Relaxed structures: B2NP

Biaxial strain was applied to B2NP in the (110) plane. Positive strain is tensile. Indices refer to the conventional cell of the ordered crystal (P-4m2). The atoms and the rest of the lattice relaxed, so that the only stress is the imposed one.

B2NP (P-4m2), relaxed in mBEEF (VASP):
{"group": "P-4m2", "cell": {"a": 2.894, "c": 8.149}, "sites": [["B", "1a", 0, 0, 0], ["B", "1d", 0, 0, 0.5], ["B", "2f", 0.5, 0.5, 0.2088], ["N", "2g", 0, 0.5, 0.1028], ["P", "2g", 0, 0.5, 0.6435]]}

B2NP (P-4m2), -3% biaxial strain in the (110) plane, relaxed in r2SCAN (VASP):
{"group": "C222", "cell": {"a": 3.984, "b": 4.159, "c": 7.919}, "sites": [["B", "2a", 0, 0, 0], ["B", "2d", 0, 0, 0.5], ["B", "4j", 0, 0.5, 0.2069], ["N", "4k", 0.25, 0.25, 0.8984], ["P", "4k", 0.25, 0.25, 0.3557]]}

B2NP (P-4m2), -3% biaxial strain in the (110) plane, relaxed in PBEsol (Quantum ESPRESSO):
{"group": "C222", "cell": {"a": 3.967, "b": 4.149, "c": 7.915}, "sites": [["B", "2a", 0, 0, 0], ["B", "2d", 0, 0, 0.5], ["B", "4j", 0, 0.5, 0.2049], ["N", "4k", 0.25, 0.25, 0.8989], ["P", "4k", 0.25, 0.25, 0.355]]}

B2NP (P-4m2), -3% biaxial strain in the (110) plane, relaxed in mBEEF (VASP):
{"group": "C222", "cell": {"a": 3.97, "b": 4.145, "c": 7.905}, "sites": [["B", "2a", 0, 0, 0], ["B", "2d", 0, 0, 0.5], ["B", "4j", 0, 0.5, 0.2073], ["N", "4k", 0.25, 0.25, 0.898], ["P", "4k", 0.25, 0.25, 0.356]]}

B2NP (P-4m2), -1.5% biaxial strain in the (110) plane, relaxed in r2SCAN (VASP):
{"group": "C222", "cell": {"a": 4.045, "b": 4.133, "c": 8.041}, "sites": [["B", "2a", 0, 0, 0], ["B", "2d", 0, 0, 0.5], ["B", "4j", 0, 0.5, 0.2077], ["N", "4k", 0.25, 0.25, 0.898], ["P", "4k", 0.25, 0.25, 0.3559]]}

B2NP (P-4m2), -1.5% biaxial strain in the (110) plane, relaxed in PBEsol (Quantum ESPRESSO):
{"group": "C222", "cell": {"a": 4.028, "b": 4.119, "c": 8.037}, "sites": [["B", "2a", 0, 0, 0], ["B", "2d", 0, 0, 0.5], ["B", "4j", 0, 0.5, 0.2057], ["N", "4k", 0.25, 0.25, 0.8985], ["P", "4k", 0.25, 0.25, 0.3553]]}

B2NP (P-4m2), -1.5% biaxial strain in the (110) plane, relaxed in mBEEF (VASP):
{"group": "C222", "cell": {"a": 4.031, "b": 4.118, "c": 8.027}, "sites": [["B", "2a", 0, 0, 0], ["B", "2d", 0, 0, 0.5], ["B", "4j", 0, 0.5, 0.2081], ["N", "4k", 0.25, 0.25, 0.8976], ["P", "4k", 0.25, 0.25, 0.3562]]}

B2NP (P-4m2), +1.5% biaxial strain in the (110) plane, relaxed in r2SCAN (VASP):
{"group": "C222", "cell": {"a": 4.081, "b": 4.168, "c": 8.286}, "sites": [["B", "2a", 0, 0, 0], ["B", "2d", 0, 0, 0.5], ["B", "4j", 0, 0.5, 0.2092], ["N", "4k", 0.25, 0.25, 0.1028], ["P", "4k", 0.25, 0.25, 0.6436]]}

B2NP (P-4m2), +1.5% biaxial strain in the (110) plane, relaxed in PBEsol (Quantum ESPRESSO):
{"group": "C222", "cell": {"a": 4.06, "b": 4.151, "c": 8.282}, "sites": [["B", "2a", 0, 0, 0], ["B", "2d", 0, 0, 0.5], ["B", "4j", 0, 0.5, 0.2071], ["N", "4k", 0.25, 0.25, 0.1023], ["P", "4k", 0.25, 0.25, 0.6443]]}

B2NP (P-4m2), +1.5% biaxial strain in the (110) plane, relaxed in mBEEF (VASP):
{"group": "C222", "cell": {"a": 4.067, "b": 4.154, "c": 8.271}, "sites": [["B", "2a", 0, 0, 0], ["B", "2d", 0, 0, 0.5], ["B", "4j", 0, 0.5, 0.2096], ["N", "4k", 0.25, 0.25, 0.1031], ["P", "4k", 0.25, 0.25, 0.6433]]}

B2NP (P-4m2), +3% biaxial strain in the (110) plane, relaxed in r2SCAN (VASP):
{"group": "C222", "cell": {"a": 4.055, "b": 4.23, "c": 8.409}, "sites": [["B", "2a", 0, 0, 0], ["B", "2d", 0, 0, 0.5], ["B", "4j", 0, 0.5, 0.2099], ["N", "4k", 0.25, 0.25, 0.1031], ["P", "4k", 0.25, 0.25, 0.6434]]}

B2NP (P-4m2), +3% biaxial strain in the (110) plane, relaxed in PBEsol (Quantum ESPRESSO):
{"group": "C222", "cell": {"a": 4.03, "b": 4.212, "c": 8.405}, "sites": [["B", "2a", 0, 0, 0], ["B", "2d", 0, 0, 0.5], ["B", "4j", 0, 0.5, 0.2078], ["N", "4k", 0.25, 0.25, 0.1027], ["P", "4k", 0.25, 0.25, 0.644]]}

B2NP (P-4m2), +3% biaxial strain in the (110) plane, relaxed in mBEEF (VASP):
{"group": "C222", "cell": {"a": 4.042, "b": 4.215, "c": 8.394}, "sites": [["B", "2a", 0, 0, 0], ["B", "2d", 0, 0, 0.5], ["B", "4j", 0, 0.5, 0.2103], ["N", "4k", 0.25, 0.25, 0.1035], ["P", "4k", 0.25, 0.25, 0.6431]]}

B2NP (P-4m2), +3% biaxial strain in the (110) plane, other dimensions held, relaxed in r2SCAN (VASP):
{"group": "C222", "cell": {"a": 4.107, "b": 4.23, "c": 8.409}, "sites": [["B", "2a", 0, 0, 0], ["B", "2d", 0, 0, 0.5], ["B", "4j", 0, 0.5, 0.2101], ["N", "4k", 0.25, 0.25, 0.1031], ["P", "4k", 0.25, 0.25, 0.6434]]}

B2NP (P-4m2), +3% biaxial strain in the (110) plane, other dimensions held, relaxed in PBEsol (Quantum ESPRESSO):
{"group": "C222", "cell": {"a": 4.089, "b": 4.212, "c": 8.405}, "sites": [["B", "2a", 0, 0, 0], ["B", "2d", 0, 0, 0.5], ["B", "4j", 0, 0.5, 0.2081], ["N", "4k", 0.25, 0.25, 0.1026], ["P", "4k", 0.25, 0.25, 0.644]]}

B2NP (P-4m2), +3% biaxial strain in the (110) plane, other dimensions held, relaxed in mBEEF (VASP):
{"group": "C222", "cell": {"a": 4.092, "b": 4.215, "c": 8.394}, "sites": [["B", "2a", 0, 0, 0], ["B", "2d", 0, 0, 0.5], ["B", "4j", 0, 0.5, 0.2106], ["N", "4k", 0.25, 0.25, 0.1035], ["P", "4k", 0.25, 0.25, 0.6431]]}
